Relaxed structures: HfTiO4

The amount of F in HfTiO4 was varied, by putting it in place of one O atom (next to 2 Hf and 1 Ti) in cells of 24 and 12 atoms. In each cell the atoms and the lattice relaxed.

F substituting for O (next to 2 Hf and 1 Ti) in HfTiO4 (P21212), 6.25% F, spin-polarized, relaxed in PBEsol (GPAW):
24
Lattice="-4.7062 5.1155 -0.0191 -4.7127 -5.1214 -0.0192 4.7328 0.003 5.6712" pbc="T T T"
Hf -4.71 -0.013 0.452
Hf 0.038 -0.029 0.631
O -3.661 -3.385 0.8
O -5.741 -1.758 0.763
O -1.05 -1.741 0.808
O -3.673 1.728 0.789
O -3.6 -0.888 2.099
O -5.803 0.86 2.119
O -1.1 0.917 2.112
O -3.578 4.176 2.075
Ti -4.654 -2.546 2.376
Ti -4.754 2.476 2.379
Ti 2.317 -0.076 3.211
Ti -2.358 0.025 3.223
O -1.244 -1.678 3.53
O -3.459 1.67 3.526
O -1.237 3.472 3.518
O 1.301 1.657 3.553
O -3.425 -0.79 4.826
O 1.411 -0.761 4.843
O -1.303 0.804 4.825
F -1.225 -4.246 4.858
Hf -2.408 -2.456 5.146
Hf -2.316 2.549 5.134

F substituting for O (next to 2 Hf and 1 Ti) in HfTiO4 (P21212), 12.5% F, spin-polarized, relaxed in PBEsol (GPAW):
12
Lattice="4.7119 0.0112 0.0434 0.0123 5.1628 -0.0021 0.0521 -0.0021 5.6782" pbc="T T T"
Hf 0.048 5.12 0.644
O 1.067 1.727 0.79
O 3.681 3.4 0.793
O 1.141 4.229 2.108
O 3.632 0.899 2.203
Ti 0.029 2.517 2.38
Ti 2.336 5.116 3.229
O 1.314 1.69 3.577
O 3.477 3.5 3.564
F 3.502 0.872 4.936
O 1.386 4.421 4.891
Hf 2.346 2.693 5.158
